Crystal record: MnRuNi2Al4 (P4/mmm)

MnRuNi2Al4 was modelled from FeNiAl2 (P4/mmm) by replacing Fe by Mn, then replacing 50% of the Mn by Co in an ordered pattern, then replacing Co by Ru.

Method
Our DFT code relaxed the cell in PBEsol, with our DFT code's soft PAW datasets, plane waves to 420 eV, Gaussian smearing of 0.1 eV. That geometry also served for the hybrid HSE06 (our DFT code). A copy was also relaxed with the machine-learned potential MACE-MPA-0.

Computing times, on virtual CPUs of a shared AMD EPYC server
Method | k-points | One run
PBEsol (our DFT code) | 9×9×7 | 44 s on 1 CPU
r2SCAN (VASP) | 9×9×7 | not given
HISS (our DFT code) | 7×7×6 | 48 s on 6 CPUs
HSE06 (our DFT code) | 7×7×6 | 49 s on 6 CPUs
RPA@PBEsol (VASP) | n/a | not given
MACE-MPA-0 | n/a | under 1 s on 1 CPU
PBEsol+DMFT (w2dynamics) | 12×12×8 | not given
One run is the wall time to compute the 8-atom cell from scratch, at fixed geometry with those k-points, plus any analysis of its bands, orbitals and charges, which differs between methods. The RPA's time for a cell covers about twenty starts of its program, on the primitive cell and several k-meshes, which count as one run. DMFT's k-points and times are for primitive cells, which can have fewer atoms, and one run covers its bands and all the iterations of its loop.

The formation energy's elemental references include antiferromagnetic fcc Mn. HSE06 tends to make a metal's bands too wide and its moments too large, so a GGA is often nearer to measurement. The density of states is a broadened average over interpolated bands, and can be 20% or more from the value at the Fermi level itself. Bulk MnRuNi2Al4 was computed with parallel spins. At its relaxed geometry under PBEsol, the lower of two antiparallel starts ends within 15 meV per magnetic atom, so the true order is left open.

Structure
{"space_group": "P4/mmm (No. 123)", "abc_angstrom": [4.104, 4.104, 5.866], "angles": [90, 90, 90], "sites": [["Al", "4i", 0, 0.5, 0.2409], ["Ru", "1b", 0, 0, 0.5], ["Mn", "1d", 0.5, 0.5, 0.5], ["Ni", "1a", 0, 0, 0], ["Ni", "1c", 0.5, 0.5, 0]]}

Properties
Property | PBEsol | HSE06 | MACE-MPA-0
Formation energy (eV/atom) | −0.552 | n/a | −0.580
Spin moment per atom (μB) | 0.27 | 0.37 | n/a
Volume per atom (Å³) | 12.35 | n/a | 12.71
Bulk modulus (GPa) | 173 | n/a | 160
Density of states at E_F (states/eV per atom) | 0.52 | 0.25 | n/a

It has no band gap in PBEsol. It has none in HISS or HSE06 either. r2SCAN-L in the program VASP has no result, as it failed a test of convergence. Dynamical mean-field theory (PBEsol+DMFT in w2dynamics; U = 6 eV and J = 0.76 eV on Mn d; U = 8.5 eV and J = 0.93 eV on Ni d; U = 4.7 eV and J = 0.62 eV on Ru d) describes the paramagnet at 600 K. Such results depend on U and J. The paramagnet is a metal whose carriers scatter strongly off the large moments of Mn, so no mass enhancement is given. It has unscreened d moments of up to 2.3 μB.

Stability
At 0 K, PBEsol finds no imaginary vibration at the zone centre. The RPA's numerical error is about 5 meV per atom in a crystal with a clear gap and 15 in one without (40 in a magnetic metal), or at times three times that, so it doesn't resolve smaller differences. Its formation energies count from magnetic elements whose own energies can be 0.1 to 0.2 eV per atom off. In RPA@PBEsol (VASP), at the PBEsol geometry and so with some strain energy, this crystal's formation energy from the elements is −0.530 eV/atom.